Relaxed structures: Pb2SSe

In Pb2SSe, one Pb atom in 14 was replaced by Al or Bi. All runs used one cell of 28 atoms, in which the atoms and the lattice relaxed.

Al substituting for Pb in Pb2SSe (R-3m), 1 in 14, relaxed in PBEsol (VASP):
{"group": "R3", "cell": {"a": 11.181, "c": 20.537}, "sites": [["Al", "3a", 0, 0, 0.2424], ["Pb", "3a", 0, 0, 0.754], ["Pb", "9b", 0.0463, 0.8109, 0.4175], ["Pb", "9b", 0.0506, 0.8113, 0.9141], ["Pb", "9b", 0.1391, 0.4326, 0.7556], ["Pb", "9b", 0.1447, 0.4279, 0.2469], ["S", "3a", 0, 0, 0.4978], ["S", "9b", 0.0283, 0.8339, 0.1774], ["S", "9b", 0.1441, 0.4237, 0.4994], ["Se", "3a", 0, 0, 0.0007], ["Se", "9b", 0.0555, 0.8128, 0.6669], ["Se", "9b", 0.163, 0.4633, 0.9905]]}
